Relaxed structures: TiRu2Cu

Films of TiRu2Cu with (110) faces were cut to different thicknesses. Each has the bulk's composition, and bare surfaces. The in-plane lattice was held at the bulk's, and all atoms relaxed.

The (110) surface of TiRu2Cu (P4/mmm), 4.3 Å film, relaxed in PBEsol (GPAW):
8
Lattice="5.6833 0 0 0 4.332 0 0 0 15.1662" pbc="T T F"
Ti 0 2.166 6.143
Cu 2.842 2.166 6.299
Ru 1.281 0 6.857
Ru 4.402 0 6.857
Ru 1.281 2.166 8.309
Ru 4.402 2.166 8.309
Cu 2.842 0 8.867
Ti 0 0 9.023

The (110) surface of TiRu2Cu (P4/mmm), 6.5 Å film, relaxed in PBEsol (GPAW):
12
Lattice="5.6833 0 0 0 4.332 0 0 0 17.3324" pbc="T T F"
Cu 2.842 2.166 6.411
Ti 0 2.166 6.533
Ru 1.466 0 6.617
Ru 4.217 0 6.617
Ti 0 0 8.666
Cu 2.842 0 8.666
Ru 1.428 2.166 8.666
Ru 4.255 2.166 8.666
Ru 1.466 0 10.715
Ru 4.217 0 10.715
Ti 0 2.166 10.799
Cu 2.842 2.166 10.922

The (110) surface of TiRu2Cu (P4/mmm), 8.7 Å film, relaxed in PBEsol (GPAW):
16
Lattice="5.6833 0 0 0 4.332 0 0 0 19.4986" pbc="T T F"
Cu 2.842 2.166 6.139
Ti 0 2.166 6.327
Ru 1.51 0 6.785
Ru 4.173 0 6.785
Ru 1.475 2.166 8.337
Ru 4.208 2.166 8.337
Ti 0 0 8.784
Cu 2.842 0 8.982
Cu 2.842 2.166 10.517
Ti 0 2.166 10.714
Ru 1.475 0 11.162
Ru 4.208 0 11.162
Ru 1.51 2.166 12.713
Ru 4.173 2.166 12.713
Ti 0 0 13.171
Cu 2.842 0 13.359
